Tetragonal TaRh2Ga from first principles

This crystal was modelled from HfRh2Ga (I4/mmm) by replacing Hf by Ta.

The geometry is from r2SCAN (our DFT code, 500 eV cutoff) under symmetry constraints. Values from the hybrid HSE06 (our DFT code) follow a separate relaxation.

Computing times, on virtual CPUs of a shared AMD EPYC server
Method | k-points | One run
r2SCAN (our DFT code) | 13×13×13 | 63 s on 1 CPU
mBEEF (VASP) | 13×13×13 | not given
LAK (VASP) | 13×13×13 | not given
HSE06 (our DFT code) | 11×11×11 | 49 s on 8 CPUs
HISS (our DFT code) | 11×11×11 | 41 s on 8 CPUs
PBEsol+DMFT (w2dynamics) | 16×16×16 | not given
One run is the wall time to compute the 4-atom cell from scratch, at fixed geometry with those k-points, plus any analysis of its bands, orbitals and charges, which differs between methods. DMFT's k-points and times are for primitive cells, which can have fewer atoms, and one run covers its bands and all the iterations of its loop.

The plasma energy is the unscreened one, from the bands' slopes on the Fermi surface, which was sampled on a fine grid of its own, and not on the k-mesh. It is not the plasmon's energy, which is shifted by transitions between bands. Among metals that have been measured, Drude fits to optical data mostly come within 10% of such values for simple and noble metals. They are up to about 40% lower for transition metals and their compounds, and lower still for strongly correlated ones. The mean over directions is a root mean square, and can be far from the value in any one direction: here the values in the basal plane and along c differ by a factor of up to 2.5. Spin-orbit coupling can matter with Ta: in tests on metals with 5d elements, it lowered the plasma energy by 5% typically and 17% at most. The product ρλ of resistivity and mean free path follows from the Fermi surface alone, which was sampled on a fine grid of its own, and not on the k-mesh. It assumes one mean free path λ for all electrons, and gives neither ρ nor λ by itself. The smaller it is, the less resistivity a thin film's or wire's surfaces add. As a guide to real films it is rough: among metals that have been measured, fits to resistivity against thickness match it for some, and are larger for most, at times tenfold. The mean over directions is a harmonic one, and can be far from the value in any one direction: here the values in the basal plane and along c differ by a factor of up to 3.9. Spin-orbit coupling can matter with Ta: in tests on W and Pt, it raised ρλ by 10 to 25%. The resistivity is only the part that phonons cause in a perfect, ordered crystal, by the Boltzmann equation with harmonic phonons and no thermal expansion. In tests, half of 74 compounds measured 1.1 to 2 times r2SCAN's value, or 1.2 to 2.1 times PBEsol's, in part from their defects. A quarter measured more, carbides often several times as much, and a few about a third less than was computed. Spin-orbit coupling is left out, and can matter with Ta: in tests with Ta, W, Re, Ir and Pt, leaving it out put the resistivity 4 to 36% low. The mean over directions is the inverse of the mean conductivity, and is near a polycrystal's value. HSE06 tends to make a metal's bands too wide and its moments too large, so a GGA is often nearer to measurement.

Tetragonal, I4/mmm (No. 139), with a = 4.005 Å, c = 7.312 Å
Ga 2b (0, 0, 1/2)
Rh 4d (0, 1/2, 1/4)
Ta 2a (0, 0, 0)

Method | Volume per atom (Å³) | Resistivity from phonons at 300 K (mean over directions), in μΩ cm | Drude plasma energy (mean over directions), in eV | Resistivity times mean free path, ρλ (mean over directions), in 10⁻¹⁶ Ω m²
r2SCAN | 14.66 | 33.8 | 2.93 | 29.3
HSE06 | 14.57 | n/a | n/a | n/a

It has no band gap in r2SCAN, and the states at the Fermi level are mainly Rh d and Ta d. It has none in HSE06 or HISS either. With a finer grid through the Fermi surface, r2SCAN gives a Drude plasma energy (mean over directions) of 2.99 eV. Dynamical mean-field theory (PBEsol+DMFT in w2dynamics; U = 4.5 eV and J = 0.67 eV on Rh d) describes the paramagnet at 600 K. Such results depend on U and J. The paramagnet is a Fermi liquid. It has a mass enhancement of 1.1 and no large unscreened d moment.

At 0 K, r2SCAN finds no imaginary vibration in a supercell of 256 atoms.